Relaxed structures: BeNi

Biaxial strain was applied to BeNi in the (001) plane. Positive strain is tensile. The atoms and the rest of the lattice relaxed, so that the only stress is the imposed one.

BeNi (Pm-3m), -1.6% biaxial strain in the (001) plane, relaxed in PBEsol (VASP):
{"group": "P4/mmm", "cell": {"a": 2.542, "c": 2.655}, "sites": [["Be", "1a", 0, 0, 0], ["Ni", "1d", 0.5, 0.5, 0.5]]}

BeNi (Pm-3m), -0.8% biaxial strain in the (001) plane, relaxed in PBEsol (VASP):
{"group": "P4/mmm", "cell": {"a": 2.563, "c": 2.617}, "sites": [["Be", "1a", 0, 0, 0], ["Ni", "1d", 0.5, 0.5, 0.5]]}

BeNi (Pm-3m), +0.8% biaxial strain in the (001) plane, relaxed in PBEsol (VASP):
{"group": "P4/mmm", "cell": {"a": 2.604, "c": 2.556}, "sites": [["Be", "1a", 0, 0, 0], ["Ni", "1d", 0.5, 0.5, 0.5]]}

BeNi (Pm-3m), +1.6% biaxial strain in the (001) plane, relaxed in PBEsol (VASP):
{"group": "P4/mmm", "cell": {"a": 2.625, "c": 2.538}, "sites": [["Be", "1a", 0, 0, 0], ["Ni", "1d", 0.5, 0.5, 0.5]]}

BeNi (Pm-3m), +1.6% biaxial strain in the (001) plane, other dimensions held, relaxed in PBEsol (VASP):
{"group": "P4/mmm", "cell": {"a": 2.625, "c": 2.584}, "sites": [["Be", "1a", 0, 0, 0], ["Ni", "1d", 0.5, 0.5, 0.5]]}
